Relaxed structures from a DFT study of La on Ti's site in SrTiO3 (Pm-3m)

They can include metastable forms and reference structures, such as a clean host or a free molecule. Learned potentials proposed many of the starting structures, and made any amorphous part.

A periodic cell (LaO36Sr12Ti11, charge +1), relaxed in DD-RSH-CAM:
60
Lattice="3.9067 7.8133 3.9067 3.9067 3.9067 -7.8133 -3.9067 7.8133 -3.9067" pbc="T T T"
Ti 1.768 9.621 -9.761
O 0.031 10.125 -9.66
Sr 3.896 7.794 -7.775
O 2.042 9.853 -7.843
Sr 3.869 15.626 -7.828
Sr 4.086 11.649 -7.631
Sr -0.192 11.69 -7.641
O 1.607 13.677 -7.593
O 3.684 5.687 -6.2
O 0.011 9.754 -6.032
O 3.884 13.606 -6.04
Ti 1.905 5.832 -5.895
O 2 7.839 -5.938
Ti -2.02 9.752 -5.874
Ti 1.954 9.817 -5.911
O 5.728 7.869 -5.81
O 3.895 9.858 -5.787
O 1.903 11.729 -5.775
Ti 5.852 13.622 -5.845
Ti 2.015 13.69 -5.814
O 5.719 15.641 -5.808
O 2.112 15.67 -5.814
O -0.067 6 -5.719
Sr 0.197 7.877 -4.164
O -1.705 9.895 -4.098
Sr 7.636 11.616 -4.077
O 5.585 13.65 -3.953
O 2.084 5.95 -3.919
Sr 3.878 7.87 -3.934
O 1.894 9.735 -3.905
O 5.951 9.791 -3.894
Sr 0.067 11.713 -3.883
Sr 3.866 11.691 -3.901
O 2.047 13.705 -3.86
Sr 3.85 15.595 -3.837
O -0.098 5.986 -2.106
O 3.955 9.659 -2.055
O -0.03 13.6 -2.058
O 1.827 4.016 -2.048
O -0.825 7.219 -2.047
Ti 5.784 9.787 -1.952
O 2.121 11.758 -1.969
Ti 2.09 5.911 -1.928
O 1.934 7.826 -1.898
La -1.939 9.39 -1.944
Ti 1.985 9.764 -1.926
O 5.639 11.735 -1.921
Ti 1.95 13.646 -1.937
O 1.841 15.663 -1.947
O -0.038 2.022 -1.783
O 0.205 9.989 -1.755
O 3.871 5.894 -1.714
O 1.791 5.837 0
Sr 3.932 7.819 0.022
O 2.146 9.806 0.033
O 5.755 9.797 -0.02
Sr 3.888 11.732 -0.032
O 1.735 13.641 0.028
Ti 1.94 5.759 1.936
O 2.009 7.842 1.927

A periodic cell (LaO36Sr12Ti11, net moment 1 μB), relaxed in DD-RSH-CAM:
60
Lattice="3.9067 7.8133 3.9067 3.9067 3.9067 -7.8133 -3.9067 7.8133 -3.9067" pbc="T T T"
Ti 1.855 9.689 -9.758
O 0.047 10.06 -9.675
La 1.932 13.477 -9.732
Sr -0.032 7.813 -7.766
Sr 3.86 7.834 -7.798
O 2.056 9.752 -7.815
Sr 3.902 15.691 -7.776
Sr -0.141 11.667 -7.669
O 1.517 13.705 -7.552
O 3.644 5.651 -6.27
O 0.023 9.702 -6.058
O 3.873 13.579 -6.084
Ti 1.9 5.851 -5.881
O 2.04 7.821 -5.878
Ti -1.994 9.752 -5.878
Ti 1.941 9.803 -5.883
O 5.718 15.621 -5.854
O 5.648 7.965 -5.818
O 3.882 9.933 -5.771
O 1.844 11.725 -5.8
Ti 2.002 13.7 -5.812
Ti 5.842 13.664 -5.848
O 2.131 15.669 -5.812
O -0.053 6.03 -5.717
O -1.656 9.852 -4.121
Sr 0.14 7.832 -4.039
O 5.555 13.682 -3.97
O 2.115 5.917 -3.917
Sr 3.854 7.907 -3.908
O 1.873 9.739 -3.906
O 5.966 9.822 -3.891
Sr 0.067 11.738 -3.903
Sr 3.878 11.716 -3.918
O 2.072 13.689 -3.87
O 0.019 5.627 -2.068
O 3.958 9.623 -2.061
O -0.022 13.585 -2.061
O 1.973 3.972 -2.019
O -1.207 7.432 -2.009
Ti 5.803 9.801 -1.957
O 2.181 11.753 -1.991
O 1.822 15.65 -1.974
Ti 2.079 5.896 -1.933
O 1.853 7.813 -1.94
Ti 1.978 9.785 -1.919
O 5.621 11.729 -1.925
Ti 1.966 13.65 -1.937
O -0.02 2.051 -1.79
O 3.866 5.955 -1.664
O 0.223 10.072 -1.735
O 1.796 5.877 0.008
Sr 3.931 7.838 0.026
O 2.17 9.783 0.012
O 5.764 9.806 -0.031
Sr 3.894 11.705 -0.033
O 1.775 13.613 -0.015
Sr 0.126 7.727 0.093
Ti 1.937 5.841 1.93
O 2.036 7.86 1.931
Sr 3.79 7.721 3.745

A periodic cell (LaO36Sr12Ti11, charge -1), relaxed in DD-RSH-CAM:
60
Lattice="3.9067 7.8133 3.9067 3.9067 3.9067 -7.8133 -3.9067 7.8133 -3.9067" pbc="T T T"
La 1.943 13.657 -9.766
O 0.036 9.903 -9.676
Sr 3.83 7.859 -7.841
O 2.121 9.739 -7.819
Sr -0.082 11.644 -7.756
Sr 3.936 15.734 -7.713
O 1.511 13.635 -7.573
O 3.652 5.583 -6.245
O 0.068 9.629 -6.126
O 3.877 13.565 -6.074
Ti 1.907 5.849 -5.888
O 2.101 7.809 -5.857
Ti -1.968 9.746 -5.892
Ti 1.935 9.781 -5.868
Ti 5.817 9.809 -5.877
Ti 5.832 13.675 -5.86
O 5.504 8.05 -5.775
O 3.872 10.037 -5.752
O 1.793 11.715 -5.79
Ti 1.932 13.687 -5.827
O 2.091 15.639 -5.846
O 5.74 15.581 -5.849
O -0.036 6.025 -5.739
O -1.533 9.799 -4.147
Sr 0.083 7.766 -3.979
Sr 0.073 11.778 -3.952
O 5.571 13.674 -3.952
O 2.093 5.895 -3.912
O 1.835 9.729 -3.898
O 5.978 9.859 -3.883
Sr 3.886 11.73 -3.907
O 2.069 13.675 -3.873
Sr 3.878 15.619 -3.915
Sr 3.821 7.865 -3.838
O 0.059 5.571 -2.062
O 3.95 9.611 -2.067
O 2.134 3.912 -2.016
Ti 1.956 5.827 -1.952
O -1.532 7.564 -1.998
Ti 5.833 9.795 -1.965
O 2.194 11.744 -1.996
O -0.018 13.552 -2.041
Ti 1.97 13.639 -1.95
O 1.821 15.622 -1.975
Ti -1.931 5.818 -1.946
O 1.808 7.819 -1.947
Ti 1.987 9.766 -1.921
O 5.63 11.707 -1.899
O 0.033 2.066 -1.761
O 3.853 5.998 -1.667
O 0.244 10.081 -1.629
O 1.789 5.873 0.015
Sr 0.065 7.747 0.031
Sr 3.919 7.824 0.014
O 2.215 9.765 0.031
O 5.762 9.769 -0.033
Sr 3.909 11.698 0
O 1.84 13.599 -0.013
O 2.078 7.864 1.934
Sr 3.858 7.714 3.779

A periodic cell (LaO36Sr12Ti11, net moment 1 μB), relaxed in DD-RSH-CAM:
60
Lattice="3.9067 7.8133 3.9067 3.9067 3.9067 -7.8133 -3.9067 7.8133 -3.9067" pbc="T T T"
Ti 1.931 9.731 -9.733
O 0.036 9.949 -9.711
La 1.922 13.624 -9.584
Sr 0.008 7.827 -7.769
Sr 3.854 7.81 -7.793
O 2.041 9.718 -7.822
Sr -0.133 11.594 -7.72
O 1.183 13.706 -7.433
O 3.656 5.655 -6.253
O 3.845 13.552 -6.198
O 0.025 9.655 -6.016
Ti 1.904 5.822 -5.87
O 2.068 7.819 -5.865
O 5.576 8.026 -5.873
Ti 1.962 9.787 -5.856
O 5.719 15.585 -5.886
O -0.032 6.053 -5.778
Ti -1.945 9.738 -5.843
O 3.889 9.972 -5.817
O 1.83 11.721 -5.823
Ti 2.048 13.665 -5.78
O 2.16 15.653 -5.843
O -1.74 9.766 -4.059
Sr 0.049 7.809 -3.99
O 5.557 13.662 -3.996
O 2.032 5.862 -3.916
Sr 3.755 7.931 -3.886
O 1.889 9.758 -3.926
O 5.965 9.84 -3.915
Sr 0.041 11.714 -3.917
Sr 3.911 11.678 -3.896
O 2.073 13.678 -3.915
O 3.957 9.605 -2.066
O 2.116 3.902 -1.997
O 0.046 5.549 -2.001
Ti 1.84 5.806 -1.975
O -1.505 7.561 -1.979
O 1.778 7.817 -1.993
O 2.224 11.758 -1.989
O 0.012 13.556 -2.025
O 1.822 15.633 -1.995
Ti 5.833 9.747 -1.946
Ti 1.978 9.759 -1.908
O 5.638 11.715 -1.929
Ti 1.999 13.634 -1.931
O -0.012 2.065 -1.825
O 0.225 10.133 -1.774
O 3.889 6 -1.733
O 1.945 5.9 -0.053
Sr 0.141 7.669 0.049
Sr 3.936 7.848 0.031
O 2.175 9.76 -0.018
O 5.78 9.778 -0.037
Sr 3.912 11.679 -0.007
O 1.881 13.622 -0.025
Sr 0.093 11.845 0.081
O 2.061 7.853 1.907
Ti 1.988 5.882 1.97
Ti 1.973 9.77 1.963
Sr 3.877 7.745 3.804
